Computed properties of K2OsH5Br (I4mm)

K2OsH5Br was modelled from K2OsCl5Br (I4mm; itself made from K2OsCl6 by substitution) by replacing Cl by H.

We optimised the atoms and lattice with plane-wave PBE in GPAW, keeping the symmetry. We then ran the hybrid HSE06 (VASP) on the result. For comparison we relaxed it with the machine-learned potential SevenNet-l3i5.

Computing times, on virtual CPUs of a shared server
Method | k-points | One run
PBE (GPAW) | 6×6×6 | 6.9 min on 2 CPUs
HSE06 (VASP) | 3×3×3 | not given
SevenNet-l3i5 | n/a | under 1 s on 1 CPU
One run is the wall time to compute the 9-atom cell from scratch, at fixed geometry with those k-points, plus any analysis of its bands, orbitals and charges, which differs between methods.

A machine-learned potential finds that this structure, once disturbed, distorts and gains at least 67 meV per atom. The HSE06 k-mesh misses a band edge, which was reached by a step of 0.19 eV along the PBE bands. Spin-orbit coupling is left out of the properties listed below, though the crystal holds Os. The formation energy's elemental references include the Br2 molecule. Bulk K2OsH5Br was computed with parallel spins. At its relaxed geometry under PBE, one antiparallel start ends about 45 meV per magnetic atom lower, so the moment, gap and stability given are not the ground state's.

{"space_group": "I4mm (No. 107)", "abc_angstrom": [6.477, 6.477, 7.863], "angles": [90, 90, 90], "sites": [["H", "8c", 0.3253, 0.3253, 0.4584], ["H", "2a", 0, 0, 0.8121], ["K", "4b", 0, 0.5, 0.245], ["Br", "2a", 0, 0, 0.3437], ["Os", "2a", 0, 0, 0.0205]]}

At 0 K, SevenNet-l3i5 finds it unstable, with imaginary vibration at the zone centre (down to 272i cm⁻¹).

Property | PBE | HSE06 | SevenNet-l3i5
Band gap (eV) | 0.27 | 1.73 | n/a
Formation energy (eV/atom) | −0.214 | n/a | −0.271
Spin moment per atom (μB) | 0.22 | 0.22 | n/a
Volume per atom (Å³) | 18.33 | n/a | 19.98

The PBE gap is so narrow that the bands may be crossed or inverted.